Crystal record: AgLiMnAsTe4 (I-4)

AgLiMnAsTe4 was derived from AgCu2AsTe4 (I-42m) by replacing Cu by Li, then replacing 50% of the Li by Mn in an ordered pattern.

How was it computed?
Structure relaxed by PBEsol in the program GPAW. Also run on that structure: r2SCAN+SOC (VASP). Relaxed separately: the machine-learned potential PET-OMat-S.

Computing times, on virtual CPUs of a shared Intel Xeon server
Method | k-points | One run
PBEsol (GPAW) | 8×8×8 | 2.5 min on 8 CPUs
r2SCAN (VASP) | 8×8×8 | not given
r2SCAN+SOC (VASP) | 8×8×8 | not given
TM (VASP) | 8×8×8 | not given
HSE06 (VASP) | 5×5×5 | not given
PET-OMat-S | n/a | under 1 s on 1 CPU
PBEsol+DMFT (w2dynamics) | 6×6×6 | not given
One run is the wall time to compute the 8-atom cell from scratch, at fixed geometry with those k-points, plus any analysis of its bands, orbitals and charges, which differs between methods. DMFT's k-points and times are for primitive cells, which can have fewer atoms, and one run covers its bands and all the iterations of its loop.

The formation energy's elemental references include antiferromagnetic fcc Mn. Bulk AgLiMnAsTe4 was computed with parallel spins. At its relaxed geometry under PBEsol, one antiparallel start ends about 90 meV per magnetic atom higher, and no other order was tried.

What does the calculation predict?
Formation energy (eV/atom): PBEsol gives −0.099, PET-OMat-S gives −0.201
Spin moment per atom (μB): PBEsol gives 0.50, r2SCAN+SOC gives 0.51
Volume per atom (Å³): PBEsol gives 29.74, PET-OMat-S gives 31.60
Bulk modulus (GPa): PET-OMat-S gives 30

It has no band gap in PBEsol, and the states at the Fermi level are mainly Te p and Mn d. r2SCAN in the program VASP disagrees on the formation energy, giving −0.333 eV/atom. Dynamical mean-field theory (PBEsol+DMFT in w2dynamics; U = 6 eV and J = 0.76 eV on Mn d; a static U of 2 eV on As p and 2 eV on Te p) describes the paramagnet at 600 K. Such results depend on U and J, and some true Mott insulators stay metals. The paramagnet is a metal whose carriers scatter off the localised d electrons of Mn, so no mass enhancement is given. It has unscreened d moments of up to 4.6 μB.

What is known of its stability?
At 0 K, PET-OMat-S finds no imaginary vibration in a supercell of 64 atoms. Its PBEsol energy of mixing from AgLi2AsTe4 and AgMn2AsTe4 in the I-42m structure is −48 meV/atom.

Where are the atoms?
The crystal is tetragonal (I-4). Its primitive cell in fractional coordinates:
a, b, c = 7.44, 7.44, 7.44 Å; α, β, γ = 129.69°, 129.69°, 73.91°
Mn 0.25 0.75 0.5
Li 0.75 0.25 0.5
As 0.5 0.5 0
Ag 0 0 0
Te 0.1289 0.6233 0.0147
Te 0.3767 0.3914 0.5056
Te 0.6086 0.1142 0.9853
Te 0.8858 0.8711 0.4944